Relaxed structures: AlAsO4

In AlAsO4, every Al atom was replaced by B or Sc. Each began in the structure of AlAsO4, and the atoms and the lattice relaxed within its symmetry.

BAsO4 (I-4), relaxed in PBE (VASP):
{"group": "I-4", "cell": {"a": 4.588, "c": 6.873}, "sites": [["As", "2c", 0, 0.5, 0.25], ["B", "2a", 0, 0, 0], ["O", "8g", 0.1551, 0.7772, 0.1167]]}

ScAsO4 (I-4), held on the lattice of AlAsO4, relaxed in PBE (VASP):
{"group": "I-4", "cell": {"a": 5.177, "c": 7.634}, "sites": [["As", "2c", 0, 0.5, 0.25], ["O", "8g", 0.1724, 0.7167, 0.1282], ["Sc", "2a", 0, 0, 0]]}
